Computed properties of MoIr4Al3 (P4/mmm)

MoIr4Al3 was modelled from MoRu4Al3 (P4/mmm) by replacing Ru by Ir.

Structure relaxed by r2SCAN in our DFT code. Also run on that structure: mTASK (VASP). Relaxed separately: the hybrid HSE06 (our DFT code) and PBEsol (our DFT code).

Computing times, on virtual CPUs of a shared Intel Xeon server
Method | k-points | One run
r2SCAN (our DFT code) | 9×9×7 | 81 s on 1 CPU
PBEsol (our DFT code) | 9×9×7 | 48 s on 1 CPU
mTASK (VASP) | 9×9×7 | not given
r2SCAN+rVV10 (our DFT code) | 9×9×7 | 52 s on 1 CPU
HSE06 (our DFT code) | 7×7×6 | 77 s on 4 CPUs
PBEsol+DMFT (w2dynamics) | 10×10×6 | not given
One run is the wall time to compute the 8-atom cell from scratch, at fixed geometry with those k-points, plus any analysis of its bands, orbitals and charges, which differs between methods. DMFT's k-points and times are for primitive cells, which can have fewer atoms, and one run covers its bands and all the iterations of its loop.

HSE06 tends to make a metal's bands too wide and its moments too large, so a GGA is often nearer to measurement. mTASK is a more strongly nonlocal form of the meta-GGA TASK, made for the gaps of low-dimensional materials. The density of states is a broadened average over interpolated bands, and can be 20% or more from the value at the Fermi level itself.

The crystal is tetragonal (P4/mmm). Its primitive cell in extended XYZ format, in Å:
8
Lattice="4.0475 0 0 0 4.0475 0 0 0 6.8596" pbc="T T T"
Al 0 0 3.43
Al 2.024 2.024 0
Al 2.024 2.024 3.43
Mo 0 0 0
Ir 0 2.024 1.77
Ir 0 2.024 5.089
Ir 2.024 0 1.77
Ir 2.024 0 5.089

At 0 K, r2SCAN finds no imaginary vibration at the zone centre.

Formation energy (eV/atom): r2SCAN gives −0.667, HSE06 gives −0.739, PBEsol gives −0.596
Volume per atom (Å³): r2SCAN gives 14.05, HSE06 gives 13.92, PBEsol gives 13.94
Bulk modulus (GPa): HSE06 gives 265, PBEsol gives 259
Density of states at E_F (states/eV per atom): r2SCAN gives 0.67, HSE06 gives 0.45, PBEsol gives 0.69, mTASK gives 0.61
Shear modulus (GPa): PBEsol gives 110
Debye temperature from elasticity (K): PBEsol gives 387
Highest phonon at Γ (cm⁻¹): r2SCAN gives 375, PBEsol gives 372

It has no band gap in r2SCAN, and the states at the Fermi level are mainly Mo d and Ir d. It has none in HSE06 either. The machine-learned potential SevenNet-0 has no result, as it relaxes the crystal to another structure. Dynamical mean-field theory (PBEsol+DMFT in w2dynamics; U = 3.2 eV and J = 0.53 eV on Mo d) describes the paramagnet at 600 K. Such results depend on U and J. The paramagnet is a Fermi liquid. It has a mass enhancement of 1.2 and no large unscreened d moment.